Relaxed structures: Mg4CuGa

Films of Mg4CuGa with (001) faces were cut to different thicknesses. Each has the bulk's composition, and bare surfaces. Indices refer to the conventional cell of the ordered crystal (C2/c). The in-plane lattice was held at the bulk's, and all atoms relaxed.

Mg4CuGa (C2/c), relaxed in PBEsol:
{"group": "C2/c", "cell": {"a": 7.92, "b": 12.196, "c": 5.089, "beta": 110.45}, "sites": [["Cu", "4e", 0, 0.0021, 0.75], ["Ga", "4e", 0, 0.3731, 0.25], ["Mg", "8f", 0.1151, 0.1779, 0.5645], ["Mg", "8f", 0.2045, 0.4217, 0.8429]]}

The (001) surface of Mg4CuGa (C2/c), 4.8 Å film, relaxed in r2SCAN:
12
Lattice="7.2897 -0.0037 0 -2.9682 6.658 0 0 0 17.1503" pbc="T T F"
Mg 2.283 5.116 6.627
Mg 0.398 2.443 6.864
Mg 5.182 4.257 7.311
Ga 2.96 2.705 7.791
Cu 4.215 6.574 7.926
Mg -0.172 6.524 8.254
Mg 5.464 1.624 8.897
Cu 1.077 1.574 9.225
Ga 2.332 5.443 9.359
Mg 0.11 3.891 9.84
Mg -2.396 5.708 10.286
Mg 3.009 3.032 10.523

The (001) surface of Mg4CuGa (C2/c), 4.8 Å film, relaxed in PBEsol:
12
Lattice="7.2686 0.0008 0 -2.9555 6.6406 0 0 0 17.1503" pbc="T T F"
Mg 2.278 5.131 6.598
Mg 0.391 2.42 6.85
Mg 5.188 4.241 7.286
Ga 2.945 2.727 7.817
Cu 4.219 6.55 7.922
Mg -0.171 6.516 8.241
Mg 5.452 1.616 8.91
Cu 1.062 1.582 9.228
Ga 2.336 5.405 9.334
Mg 0.093 3.891 9.865
Mg -2.378 5.711 10.301
Mg 3.003 3.001 10.552

The (001) surface of Mg4CuGa (C2/c), 7.2 Å film, relaxed in r2SCAN:
18
Lattice="7.2897 -0.0037 0 -2.9682 6.658 0 0 0 19.5345" pbc="T T F"
Mg -1.744 4.589 6.583
Mg 2.506 5.434 6.94
Ga 3.498 2.882 7.334
Cu 0.299 0.279 7.493
Mg 0.761 3.042 7.856
Mg 2.789 0.161 8.146
Mg 5.523 1.443 8.613
Mg 4.541 5.113 9.385
Cu 0.704 1.136 9.767
Ga 1.668 5.24 9.767
Mg 2.953 2.667 10.15
Mg -0.585 3.266 10.921
Mg -0.526 6.285 11.388
Mg 6.275 0.304 11.678
Cu 1.321 1.854 12.041
Ga 4.567 4.527 12.2
Mg 1.832 4.395 12.595
Mg 3.843 1.963 12.951

The (001) surface of Mg4CuGa (C2/c), 7.2 Å film, relaxed in PBEsol:
18
Lattice="7.2686 0.0008 0 -2.9555 6.6406 0 0 0 19.5345" pbc="T T F"
Mg -1.709 4.604 6.571
Mg 2.485 5.442 6.929
Ga 3.515 2.895 7.344
Cu 0.291 0.281 7.497
Mg 0.761 3.006 7.818
Mg 2.777 0.177 8.144
Mg 5.506 1.417 8.651
Mg 4.527 5.105 9.382
Cu 0.706 1.131 9.767
Ga 1.662 5.231 9.767
Mg 2.943 2.665 10.153
Mg -0.558 3.271 10.883
Mg -0.536 6.268 11.391
Mg 6.284 0.319 11.716
Cu 1.314 1.856 12.038
Ga 4.55 4.488 12.19
Mg 1.805 4.394 12.605
Mg 3.82 1.926 12.963

The (001) surface of Mg4CuGa (C2/c), 9.5 Å film, relaxed in r2SCAN:
24
Lattice="7.2897 -0.0037 0 -2.9682 6.658 0 0 0 21.9187" pbc="T T F"
Mg -1.673 4.641 6.637
Mg 2.471 5.48 6.923
Cu 0.281 0.269 7.495
Ga 3.545 3.006 7.541
Mg 0.817 3.008 7.772
Mg 2.781 0.243 8.107
Mg 5.53 1.417 8.608
Mg 4.455 5.133 9.424
Cu 0.73 1.152 9.737
Ga 1.607 5.332 9.713
Mg 2.978 2.627 10.328
Mg -0.416 3.347 10.663
Mg -0.613 6.298 11.256
Mg 6.252 0.357 11.591
Cu 1.21 1.835 12.182
Ga 4.655 4.31 12.206
Mg 1.806 4.509 12.494
Mg 3.7 1.566 13.31
Mg -0.841 2.744 13.812
Mg -1.845 6.638 14.146
Cu 1.659 2.718 14.423
Ga 2.716 6.636 14.377
Mg 3.791 4.162 14.995
Mg 0.644 5.005 15.282

The (001) surface of Mg4CuGa (C2/c), 9.5 Å film, relaxed in PBEsol:
24
Lattice="7.2686 0.0008 0 -2.9555 6.6406 0 0 0 21.9187" pbc="T T F"
Mg -1.643 4.648 6.626
Mg 2.458 5.494 6.902
Cu 0.276 0.276 7.501
Ga 3.544 3.025 7.554
Mg 0.805 2.99 7.753
Mg 2.773 0.261 8.109
Mg 5.512 1.409 8.636
Mg 4.464 5.125 9.42
Cu 0.733 1.151 9.744
Ga 1.614 5.304 9.703
Mg 2.973 2.627 10.331
Mg -0.419 3.342 10.658
Mg -0.601 6.28 11.261
Mg 6.231 0.355 11.588
Cu 1.204 1.83 12.174
Ga 4.635 4.319 12.216
Mg 1.785 4.498 12.499
Mg 3.693 1.573 13.283
Mg -0.837 2.721 13.809
Mg -1.824 6.632 14.166
Cu 1.66 2.705 14.417
Ga 2.706 6.597 14.365
Mg 3.791 4.129 15.017
Mg 0.624 4.974 15.293
